Computed properties of CaPd2InGa (P4/nmm)

The starting structure is a calculated one from the Open Quantum Materials Database.

Structure relaxed by r2SCAN in our DFT code. Also run on that structure: the hybrid HSE06 (our DFT code). Relaxed separately: PBEsol (our DFT code) and the machine-learned potential PET-OMat-S.

Computing times, on virtual CPUs of a shared Intel Xeon server
Method | k-points | One run
r2SCAN (our DFT code) | 7×7×3 | 91 s on 1 CPU
r2SCAN (VASP) | 7×7×3 | not given
PBEsol (our DFT code) | 7×7×3 | 45 s on 1 CPU
MS-B86bl (VASP) | 7×7×3 | not given
r2SCAN (our DFT code, second run) | 7×7×3 | 48 s on 1 CPU
HSE06 (our DFT code) | 7×7×3 | 71 s on 6 CPUs
HSEsol (our DFT code) | 7×7×3 | 73 s on 6 CPUs
PET-OMat-S | n/a | under 1 s on 1 CPU
One run is the wall time to compute the 10-atom cell from scratch, at fixed geometry with those k-points, plus any analysis of its bands, orbitals and charges, which differs between methods.

HSE06 tends to make a metal's bands too wide and its moments too large, so a GGA is often nearer to measurement. The density of states is a broadened average over interpolated bands, and can be 20% or more from the value at the Fermi level itself.

The crystal is tetragonal (P4/nmm). Its primitive cell in POSCAR format:
CaPd2InGa
1.0
4.3976 0 0
0 4.3976 0
0 0 10.548
Ca Ga Pd In
2 2 4 2
Direct
0.5 0 0.2314
0 0.5 0.7686
0.5 0 0.8864
0 0.5 0.1136
0 0 0
0.5 0.5 0
0.5 0 0.6548
0 0.5 0.3452
0 0 0.5
0.5 0.5 0.5

At 0 K, PET-OMat-S finds no imaginary vibration in a supercell of 40 atoms.

Property | Method and value
Formation energy (eV/atom) | r2SCAN gives −0.737, PBEsol gives −0.683, PET-OMat-S gives −0.693
Volume per atom (Å³) | r2SCAN gives 20.40, PBEsol gives 19.98, PET-OMat-S gives 20.99
Bulk modulus (GPa) | PET-OMat-S gives 75
Density of states at E_F (states/eV per atom) | r2SCAN gives 0.47, HSE06 gives 0.40, PBEsol gives 0.50
Highest phonon at Γ (cm⁻¹) | PBEsol gives 233, PET-OMat-S gives 217

It has no band gap in r2SCAN. It has none in HSE06 or HSEsol either.